Relaxed structures: SrPtAs

Films of SrPtAs with (11-20) faces were cut to different thicknesses. Each has the bulk's composition, and bare surfaces. Indices refer to the conventional cell of the ordered crystal (P63/mmc). The in-plane lattice was held at the bulk's, and all atoms relaxed.

SrPtAs (P63/mmc), relaxed in PBE (VASP):
{"group": "P6_3/mmc", "cell": {"a": 4.301, "c": 9.078}, "sites": [["As", "2d", "1/3", "2/3", 0.75], ["Pt", "2c", "1/3", "2/3", 0.25], ["Sr", "2a", 0, 0, 0]]}

The (11-20) surface of SrPtAs (P63/mmc), 4.3 Å film, relaxed in PBE (VASP):
12
Lattice="9.0784 0 0 0 7.4499 0 0 0 15.1506" pbc="T T F"
As 2.27 0 6.05
As 6.809 0 6.05
Sr 0 3.725 6.636
Sr 4.539 3.725 6.636
Pt 2.27 1.863 7.575
Pt 6.809 1.862 7.575
Pt 2.27 5.588 7.575
Pt 6.809 5.587 7.575
Sr 0 0 8.514
Sr 4.539 0 8.514
As 2.27 3.725 9.1
As 6.809 3.725 9.1

The (11-20) surface of SrPtAs (P63/mmc), 6.5 Å film, relaxed in PBE (VASP):
18
Lattice="9.0784 0 0 0 7.4499 0 0 0 17.3012" pbc="T T F"
As 2.27 1.246 6.415
As 6.809 6.204 6.415
Sr 0 3.725 6.518
Sr 4.539 3.725 6.518
Pt 6.809 1.162 6.808
Pt 2.27 6.288 6.808
Sr 0 0 8.651
Sr 4.539 0 8.651
Pt 2.27 2.295 8.651
As 6.809 2.708 8.651
As 2.27 4.742 8.651
Pt 6.809 5.155 8.651
Pt 6.809 1.162 10.493
Pt 2.27 6.288 10.493
Sr 0 3.725 10.784
Sr 4.539 3.725 10.784
As 2.27 1.246 10.887
As 6.809 6.204 10.887

The (11-20) surface of SrPtAs (P63/mmc), 8.6 Å film, relaxed in PBE (VASP):
24
Lattice="9.0784 0 0 0 7.4499 0 0 0 19.4518" pbc="T T F"
As 2.27 1.23 6.3
As 6.809 6.22 6.3
Sr 0 3.725 6.617
Sr 4.539 3.725 6.617
Pt 6.809 1.131 6.857
Pt 2.27 6.319 6.857
Pt 2.27 2.323 8.494
Pt 6.809 5.126 8.494
Sr 0 0 8.589
Sr 4.539 0 8.589
As 6.809 2.605 8.756
As 2.27 4.845 8.756
As 2.27 1.12 10.696
As 6.809 6.33 10.696
Sr 0 3.725 10.863
Sr 4.539 3.725 10.863
Pt 6.809 1.402 10.957
Pt 2.27 6.048 10.957
Pt 2.27 2.594 12.595
Pt 6.809 4.856 12.595
Sr 0 0 12.835
Sr 4.539 0 12.835
As 6.809 2.495 13.152
As 2.27 4.955 13.152
